Relaxed structures: Ni3Sn

In Ni3Sn, one Sn atom in 6 was replaced by Co or Ag. All runs used one cell of 24 atoms, in which the atoms and the lattice relaxed.

Ni3Sn (P63/mmc), relaxed in r2SCAN+rVV10:
{"group": "P6_3/mmc", "cell": {"a": 5.226, "c": 4.194}, "sites": [["Ni", "6h", 0.1595, 0.3189, 0.75], ["Sn", "2c", "1/3", "2/3", 0.25]]}

Co substituting for Sn in Ni3Sn (P63/mmc), 1 in 6, spin-polarized, relaxed in r2SCAN:
{"group": "R32", "cell": {"a": 9.001, "c": 12.552}, "sites": [["Co", "3b", 0, 0, 0.5], ["Ni", "9d", 0, 0.8232, 0], ["Ni", "9e", 0, 0.5109, 0.5], ["Ni", "18f", 0.0014, 0.8321, 0.3363], ["Ni", "18f", 0.01, 0.5115, 0.1664], ["Sn", "6c", 0, 0, 0.1656], ["Sn", "9d", 0, 0.3331, 0]]}

Co substituting for Sn in Ni3Sn (P63/mmc), 1 in 6, spin-polarized, relaxed in PBEsol:
{"group": "R32", "cell": {"a": 8.967, "c": 12.512}, "sites": [["Co", "3a", 0, 0, 0], ["Ni", "9d", 0, 0.5109, 0], ["Ni", "9e", 0, 0.8227, 0.5], ["Ni", "18f", 0.0016, 0.8331, 0.8362], ["Ni", "18f", 0.0106, 0.5115, 0.6665], ["Sn", "6c", 0, 0, 0.3347], ["Sn", "9e", 0, 0.3332, 0.5]]}

Co substituting for Sn in Ni3Sn (P63/mmc), 1 in 6, spin-polarized, relaxed in r2SCAN+rVV10:
{"group": "R32", "cell": {"a": 8.968, "c": 12.514}, "sites": [["Co", "3a", 0, 0, 0], ["Ni", "9d", 0, 0.5107, 0], ["Ni", "9e", 0, 0.8232, 0.5], ["Ni", "18f", 0.0014, 0.8322, 0.8363], ["Ni", "18f", 0.0098, 0.5114, 0.6664], ["Sn", "6c", 0, 0, 0.3344], ["Sn", "9e", 0, 0.3331, 0.5]]}

Ag substituting for Sn in Ni3Sn (P63/mmc), 1 in 6, relaxed in r2SCAN:
{"group": "R32", "cell": {"a": 9.08, "c": 12.567}, "sites": [["Ag", "3b", 0, 0, 0.5], ["Ni", "9d", 0, 0.8262, 0], ["Ni", "9e", 0, 0.5073, 0.5], ["Ni", "18f", 0.0002, 0.5087, 0.1672], ["Ni", "18f", 0.0006, 0.8261, 0.6673], ["Sn", "6c", 0, 0, 0.1665], ["Sn", "9d", 0, 0.3354, 0]]}

Ag substituting for Sn in Ni3Sn (P63/mmc), 1 in 6, relaxed in PBEsol:
{"group": "R32", "cell": {"a": 9.051, "c": 12.526}, "sites": [["Ag", "3a", 0, 0, 0], ["Ni", "9d", 0, 0.5076, 0], ["Ni", "9e", 0, 0.8259, 0.5], ["Ni", "18f", 0.0004, 0.8266, 0.1671], ["Ni", "18f", 0.0007, 0.5087, 0.6671], ["Sn", "6c", 0, 0, 0.3336], ["Sn", "9e", 0, 0.3352, 0.5]]}

Ag substituting for Sn in Ni3Sn (P63/mmc), 1 in 6, relaxed in r2SCAN+rVV10:
{"group": "R32", "cell": {"a": 9.044, "c": 12.529}, "sites": [["Ag", "3b", 0, 0, 0.5], ["Ni", "9d", 0, 0.8262, 0], ["Ni", "9e", 0, 0.5073, 0.5], ["Ni", "18f", 0.0004, 0.5087, 0.1671], ["Ni", "18f", 0.0006, 0.8263, 0.6672], ["Sn", "6c", 0, 0, 0.1665], ["Sn", "9d", 0, 0.3353, 0]]}
